Crystal record: Hg3S2Te (I-4m2)

This crystal was derived from Cd3S2Se (I-4m2; itself made from CdS by substitution) by replacing Se by Te, then replacing Cd by Hg.

PBE: plane-wave DFT (our DFT code), gave the structure
PET-OMAD-S: machine-learned potential, relaxed for itself
r2SCAN+D3(BJ): meta-GGA DFT (our DFT code), relaxed for itself
PBEsol: plane-wave DFT (GPAW), relaxed for itself

Computing times, on virtual CPUs of a shared Intel Xeon (Granite Rapids) server
Method | k-points | One run
PBE (our DFT code) | 6×6×6 | 58 s on 1 CPU
PBEsol (GPAW) | 6×6×6 | not given
r2SCAN+D3(BJ) (our DFT code) | 6×6×6 | 35 s on 1 CPU
HSE03 (VASP) | 3×3×3 | not given
PET-OMAD-S | n/a | under 1 s on 1 CPU
One run is the wall time to compute the 6-atom cell from scratch, at fixed geometry with those k-points, plus any analysis of its bands, orbitals and charges, which differs between methods.

The formation energy's elemental references include the S8 molecule.

{"space_group": "I-4m2 (No. 119)", "abc_angstrom": [4.409, 4.409, 18.514], "angles": [90, 90, 90], "sites": [["S", "4f", 0, 0.5, 0.0763], ["Te", "2d", 0.5, 0, 0.25], ["Hg", "4e", 0, 0, 0.3462], ["Hg", "2a", 0, 0, 0]]}

Property | Method and value
Formation energy (eV/atom) | PBE gives −0.133, PET-OMAD-S gives −0.149, r2SCAN+D3(BJ) gives −0.210
Volume per atom (Å³) | PBE gives 29.99, PET-OMAD-S gives 28.24, r2SCAN+D3(BJ) gives 28.51, PBEsol gives 28.41
Bulk modulus (GPa) | PBE gives 44, PET-OMAD-S gives 51
Shear modulus (GPa) | PBE gives 13, PET-OMAD-S gives 11
Debye temperature from elasticity (K) | PBE gives 142, PET-OMAD-S gives 132
Highest TO phonon at Γ (cm⁻¹) | PBE gives 229, PET-OMAD-S gives 242, r2SCAN+D3(BJ) gives 251

It has no band gap in PBE. The force field Stillinger-Weber disagrees on the highest TO phonon at Γ, giving 341 cm⁻¹.

At 0 K, PBE finds no imaginary vibration at the zone centre, though r2SCAN+D3(BJ) finds a vibration that is very soft or unstable.